Crystal record: Tb4CoSb9 (C2/m)

The starting structure is that of Pr4MnSb9 (C2/m), with Pr replaced by Tb, and Mn replaced by Co.

VASP relaxed the atoms and the lattice in PBE, with PBE PAW potentials (Co, Sb, Tb_3), a 520 eV cutoff, Gaussian smearing of 0.1 eV and 6×6×2 k-points along the computed cell's own vectors. The spins are collinear and spin–orbit coupling is left out, so no moment has an orbital part. An atom's moment is the part within a sphere round it, so the atoms' moments needn't add up to the cell's.

Computing times, on virtual CPUs of a shared server
Method | k-points | Work | Runs | Total CPU time
PBE (VASP) | 6×6×2 | 1 cell of 28 atoms, relaxed | 4 | 12 h
A total includes any relaxation, mostly from another method's geometry, and further runs for band edges, spin states, other properties or references, whose cells and meshes can differ.

The 4f electrons of Tb are frozen in the core, as in Tb³⁺, so no computed moment includes theirs. By Hund's rules the free ion has 9 μB, from spin and orbit together, and a crystal's field can lower that. The PBE formation energy is against the pure elements, each relaxed by the same method, and has no fitted corrections. In a test on known compounds, such values lay typically 0.05 eV per atom from measured enthalpies, and over 0.18 in one case of ten. It doesn't show whether the crystal is stable against other compounds.

The crystal is monoclinic (C2/m). Its 28-atom cell in fractional coordinates:
a, b, c = 4.106, 12.038, 15.304 Å; α, β, γ = 97.56°, 90°, 99.82°
Co 0.2621 0.5241 0.1166
Co 0.7379 0.4759 0.8834
Sb 0.0735 0.1471 0.6173
Sb 0.9265 0.8529 0.3827
Sb 0.5 0 0.5
Sb 0.192 0.3839 0.3322
Sb 0.808 0.6161 0.6678
Sb 0.4069 0.8139 0.0226
Sb 0.5931 0.1861 0.9774
Sb 0 0 0
Sb 0.3512 0.7025 0.2542
Sb 0.6488 0.2975 0.7458
Sb 0.3349 0.6698 0.5367
Sb 0.6651 0.3302 0.4633
Sb 0.718 0.436 0.1858
Sb 0.282 0.564 0.8142
Sb 0.8007 0.6014 0.0335
Sb 0.1993 0.3986 0.9665
Sb 0.5418 0.0836 0.2354
Sb 0.4582 0.9164 0.7646
Tb 0.0663 0.1326 0.391
Tb 0.9337 0.8674 0.609
Tb 0.0566 0.1131 0.8179
Tb 0.9434 0.8869 0.1821
Tb 0.1144 0.2288 0.1393
Tb 0.8856 0.7712 0.8607
Tb 0.2063 0.4126 0.6197
Tb 0.7937 0.5874 0.3803

Spin moments in μB, without the 4f electrons of Tb, in the same order of atoms:
PBE: 0.00 0.00 0.00 0.00 0.00 0.00 0.00 0.00 0.00 0.00 0.00 0.00 0.00 0.00 0.00 0.00 0.00 0.00 0.00 0.00 0.00 0.00 0.00 0.00 0.00 0.00 0.00 0.00

Property | Method and value
Net spin moment of the 28-atom cell, without the 4f electrons of Tb | PBE gives 0.00 μB
Formation energy | PBE gives −0.635 eV/atom
Volume | PBE gives 26.38 Å³ per atom

In PBE the state given has no atom with a moment of 0.1 μB or more, and no gap or one of under 0.1 eV. Its spins started with sizes of 2.5 μB on Co. The crystal was first relaxed from a start with parallel spins, and one other pattern of signs was then tried at that geometry. That ended with much the same moments as the first. An order that wasn't tried may lie lower. The relaxation kept the symmetry of the atoms and their starting spins. Any distortions of under 0.02 Å were then averaged out.